Au6CSi2 (P-62m)

This crystal was modelled from Au6BSi2 (P-62m; itself made from Ni6BSi2 by substitution) by replacing B by C.

We optimised the atoms and lattice with plane-wave PBEsol in VASP, keeping the symmetry. For comparison we relaxed it with the machine-learned potential PET-OMat-S.

Computing times, on virtual CPUs of a shared server
Method | k-points | One run
PBEsol (VASP) | 5×5×12 | 4.3 min on 1 CPU
PET-OMat-S | n/a | under 1 s on 1 CPU
One run is the wall time to compute the 9-atom cell from scratch, at fixed geometry with those k-points, plus any analysis of its bands, orbitals and charges, which differs between methods.

A machine-learned potential finds that this structure, once disturbed, distorts and gains at least 134 meV per atom. The density of states is a broadened average over interpolated bands, and can be 20% or more from the value at the Fermi level itself. In a related crystal, the density of states at E_F still moved on a denser k-mesh. The formation energy's elemental references include diamond-cubic C.

The crystal is hexagonal (P-62m). Its primitive cell in POSCAR format:
Au6CSi2
1.0
7.7974 0 0
-3.8987 6.7528 0
0 0 2.7783
C Si Au
1 2 6
Direct
0 0 0.5
0.3333 0.6667 0
0.6667 0.3333 0
0.7796 0.7796 0
0 0.2204 0
0.4599 0.4599 0.5
0 0.5401 0.5
0.2204 0 0
0.5401 0 0.5

Property | PBEsol | PET-OMat-S
Formation energy (eV/atom) | 0.546 | 0.529
Volume per atom (Å³) | 16.25 | 17.41
Density of states at E_F (states/eV per atom) | 0.35 | n/a

It has no band gap in PBEsol.

At 0 K, PET-OMat-S finds it unstable against strain. In PBEsol it is unstable against its elements.